Relaxed structures: TaWMo2

In TaWMo2, one Mo atom in 16 was replaced by Mn or Nb. All runs used one cell of 32 atoms, in which the atoms and the lattice relaxed.

Mn substituting for Mo in TaWMo2 (Fm-3m), 1 in 16, relaxed in PBE (VASP):
{"group": "F-43m", "cell": {"a": 12.763}, "sites": [["Mn", "4a", 0, 0, 0], ["Mo", "4b", 0, 0, 0.5], ["Mo", "4c", 0.25, 0.25, 0.25], ["Mo", "4d", 0.25, 0.25, 0.75], ["Mo", "24f", 0, 0, 0.2488], ["Mo", "24g", 0, 0.25, 0.75], ["Ta", "16e", 0.1233, 0.1233, 0.8767], ["Ta", "16e", 0.125, 0.125, 0.375], ["W", "16e", 0.1243, 0.1243, 0.1243], ["W", "16e", 0.1255, 0.1255, 0.6255]]}

Nb substituting for Mo in TaWMo2 (Fm-3m), 1 in 16, relaxed in PBE (VASP):
{"group": "F-43m", "cell": {"a": 12.817}, "sites": [["Mo", "4b", 0, 0, 0.5], ["Mo", "4c", 0.25, 0.25, 0.25], ["Mo", "4d", 0.25, 0.25, 0.75], ["Mo", "24f", 0, 0, 0.2501], ["Mo", "24g", 0, 0.25, 0.75], ["Nb", "4a", 0, 0, 0], ["Ta", "16e", 0.1248, 0.1248, 0.3752], ["Ta", "16e", 0.126, 0.126, 0.874], ["W", "16e", 0.1247, 0.1247, 0.6247], ["W", "16e", 0.1258, 0.1258, 0.1258]]}
